Relaxed structures: V5Si

Hydrostatic pressure was applied to V5Si. The atoms and the lattice relaxed at each pressure.

V5Si (Cmmm), relaxed in optPBE-vdW (VASP):
{"group": "Cmmm", "cell": {"a": 4.096, "b": 12.369, "c": 3.142}, "sites": [["Si", "2c", 0, 0.5, 0.5], ["V", "2a", 0, 0, 0], ["V", "4i", 0, 0.3294, 0], ["V", "4j", 0, 0.16, 0.5]]}

V5Si (Cmmm), relaxed in HISS (our DFT code):
{"group": "Cmmm", "cell": {"a": 3.999, "b": 12.244, "c": 3.118}, "sites": [["Si", "2c", 0, 0.5, 0.5], ["V", "2a", 0, 0, 0], ["V", "4i", 0, 0.3308, 0], ["V", "4j", 0, 0.1579, 0.5]]}

V5Si (Cmmm), relaxed in HSE06 (our DFT code):
{"group": "Cmmm", "cell": {"a": 4.052, "b": 12.24, "c": 3.109}, "sites": [["Si", "2c", 0, 0.5, 0.5], ["V", "2a", 0, 0, 0], ["V", "4i", 0, 0.3299, 0], ["V", "4j", 0, 0.159, 0.5]]}

V5Si (Cmmm), at 1.5 GPa, relaxed in r2SCAN (our DFT code):
{"group": "Cmmm", "cell": {"a": 4.065, "b": 12.25, "c": 3.114}, "sites": [["Si", "2c", 0, 0.5, 0.5], ["V", "2a", 0, 0, 0], ["V", "4i", 0, 0.33, 0], ["V", "4j", 0, 0.1595, 0.5]]}

V5Si (Cmmm), at 1.5 GPa, relaxed in PBEsol (our DFT code):
{"group": "Cmmm", "cell": {"a": 4.055, "b": 12.184, "c": 3.076}, "sites": [["Si", "2c", 0, 0.5, 0.5], ["V", "2a", 0, 0, 0], ["V", "4i", 0, 0.3291, 0], ["V", "4j", 0, 0.1601, 0.5]]}

V5Si (Cmmm), at 1.5 GPa, relaxed in HISS (our DFT code):
{"group": "Cmmm", "cell": {"a": 3.993, "b": 12.218, "c": 3.109}, "sites": [["Si", "2c", 0, 0.5, 0.5], ["V", "2a", 0, 0, 0], ["V", "4i", 0, 0.3308, 0], ["V", "4j", 0, 0.1579, 0.5]]}

V5Si (Cmmm), at 3 GPa, relaxed in r2SCAN (our DFT code):
{"group": "Cmmm", "cell": {"a": 4.056, "b": 12.224, "c": 3.105}, "sites": [["Si", "2c", 0, 0.5, 0.5], ["V", "2a", 0, 0, 0], ["V", "4i", 0, 0.3299, 0], ["V", "4j", 0, 0.1595, 0.5]]}

V5Si (Cmmm), at 3 GPa, relaxed in PBEsol (our DFT code):
{"group": "Cmmm", "cell": {"a": 4.046, "b": 12.158, "c": 3.068}, "sites": [["Si", "2c", 0, 0.5, 0.5], ["V", "2a", 0, 0, 0], ["V", "4i", 0, 0.3291, 0], ["V", "4j", 0, 0.1601, 0.5]]}

V5Si (Cmmm), at 3 GPa, relaxed in HISS (our DFT code):
{"group": "Cmmm", "cell": {"a": 3.986, "b": 12.193, "c": 3.1}, "sites": [["Si", "2c", 0, 0.5, 0.5], ["V", "2a", 0, 0, 0], ["V", "4i", 0, 0.3308, 0], ["V", "4j", 0, 0.1579, 0.5]]}

V5Si (Cmmm), at 4.5 GPa, relaxed in r2SCAN (our DFT code):
{"group": "Cmmm", "cell": {"a": 4.046, "b": 12.202, "c": 3.097}, "sites": [["Si", "2c", 0, 0.5, 0.5], ["V", "2a", 0, 0, 0], ["V", "4i", 0, 0.3299, 0], ["V", "4j", 0, 0.1595, 0.5]]}

V5Si (Cmmm), at 4.5 GPa, relaxed in PBEsol (our DFT code):
{"group": "Cmmm", "cell": {"a": 4.037, "b": 12.133, "c": 3.061}, "sites": [["Si", "2c", 0, 0.5, 0.5], ["V", "2a", 0, 0, 0], ["V", "4i", 0, 0.3291, 0], ["V", "4j", 0, 0.1601, 0.5]]}

V5Si (Cmmm), at 4.5 GPa, relaxed in optPBE-vdW (VASP):
{"group": "Cmmm", "cell": {"a": 4.066, "b": 12.282, "c": 3.115}, "sites": [["Si", "2c", 0, 0.5, 0.5], ["V", "2a", 0, 0, 0], ["V", "4i", 0, 0.3293, 0], ["V", "4j", 0, 0.16, 0.5]]}

V5Si (Cmmm), at 4.5 GPa, relaxed in HISS (our DFT code):
{"group": "Cmmm", "cell": {"a": 3.979, "b": 12.17, "c": 3.092}, "sites": [["Si", "2c", 0, 0.5, 0.5], ["V", "2a", 0, 0, 0], ["V", "4i", 0, 0.3307, 0], ["V", "4j", 0, 0.158, 0.5]]}

V5Si (Cmmm), at 4.5 GPa, relaxed in HSE06 (our DFT code):
{"group": "Cmmm", "cell": {"a": 4.024, "b": 12.17, "c": 3.085}, "sites": [["Si", "2c", 0, 0.5, 0.5], ["V", "2a", 0, 0, 0], ["V", "4i", 0, 0.3299, 0], ["V", "4j", 0, 0.159, 0.5]]}
